Tetragonal YCuBC from first principles

The starting structure is a calculated one from the Alexandria database (agm002137562).

How was it computed?
The geometry is from r2SCAN (our DFT code, 500 eV cutoff) under symmetry constraints. Single-point runs followed with the hybrid HISS (our DFT code). Values from PBEsol (our DFT code) and the machine-learned potential SevenNet-0 follow a separate relaxation.

Computing times, on virtual CPUs of a shared AMD EPYC server
Method | k-points | One run
r2SCAN (our DFT code) | 11×11×5 | 41 s on 1 CPU
r2SCAN (VASP) | 11×11×5 | not given
PBEsol (our DFT code) | 11×11×5 | 25 s on 1 CPU
OFR2 (VASP) | 11×11×5 | not given
r2SCAN+rVV10 (VASP) | 11×11×5 | not given
HSE06 (our DFT code) | 10×10×5 | 49 s on 6 CPUs
HISS (our DFT code) | 10×10×5 | 73 s on 6 CPUs
SevenNet-0 | n/a | under 1 s on 1 CPU
One run is the wall time to compute the 8-atom cell from scratch, at fixed geometry with those k-points, plus any analysis of its bands, orbitals and charges, which differs between methods.

The formation energy's elemental references include diamond-cubic C. HISS tends to make a metal's bands too wide and its moments too large, so a GGA is often nearer to measurement. HISS is a doubly range-separated hybrid on PBE, with exact exchange only at middle range. The density of states is a broadened average over interpolated bands, and can be 20% or more from the value at the Fermi level itself.

Where are the atoms?
The crystal is tetragonal (P4/nmm). Its primitive cell in extended XYZ format, in Å:
8
Lattice="3.5736 0 0 0 3.5736 0 0 0 7.8913" pbc="T T T"
B 1.787 0 6.546
B 0 1.787 1.346
C 1.787 0 5.095
C 0 1.787 2.797
Cu 0 0 0
Cu 1.787 1.787 0
Y 1.787 0 2.673
Y 0 1.787 5.219

What does the calculation predict?
Property | r2SCAN | PBEsol | SevenNet-0 | HISS
Formation energy (eV/atom) | −0.476 | −0.389 | −0.430 | n/a
Volume per atom (Å³) | 12.60 | 12.25 | 12.69 | n/a
Bulk modulus (GPa) | n/a | 149 | 125 | n/a
Density of states at E_F (states/eV per atom) | 0.25 | 0.27 | n/a | 0.18
Shear modulus (GPa) | n/a | 87 | 58 | n/a
Debye temperature from elasticity (K) | n/a | 550 | 454 | n/a
Highest phonon at Γ (cm⁻¹) | n/a | 1224 | 1017 | n/a

It has no band gap in r2SCAN. It has none in HSE06 or HISS either.

What is known of its stability?
At 0 K, PBEsol finds no imaginary vibration at the zone centre.